Relaxed structures: Mo5As4

In Mo5As4, every Mo atom was replaced by Nb, Ta or Re. Each began in the structure of Mo5As4, and the atoms and the lattice relaxed within its symmetry.

Nb5As4 (I4/m), relaxed in PBE (VASP):
{"group": "I4/m", "cell": {"a": 9.939, "c": 3.443}, "sites": [["As", "8h", 0.0534, 0.2825, 0], ["Nb", "2a", 0, 0, 0], ["Nb", "8h", 0.1307, 0.8053, 0.5]]}

Ta5As4 (I4/m), relaxed in PBE (VASP):
{"group": "I4/m", "cell": {"a": 9.901, "c": 3.442}, "sites": [["As", "8h", 0.0521, 0.285, 0], ["Ta", "2a", 0, 0, 0], ["Ta", "8h", 0.1316, 0.8057, 0.5]]}

Ta5As4 (I4/m), held on the lattice of Mo5As4, relaxed in PBE (VASP):
{"group": "I4/m", "cell": {"a": 9.679, "c": 3.292}, "sites": [["As", "8h", 0.049, 0.2939, 0], ["Ta", "2a", 0, 0, 0], ["Ta", "8h", 0.1337, 0.8057, 0.5]]}
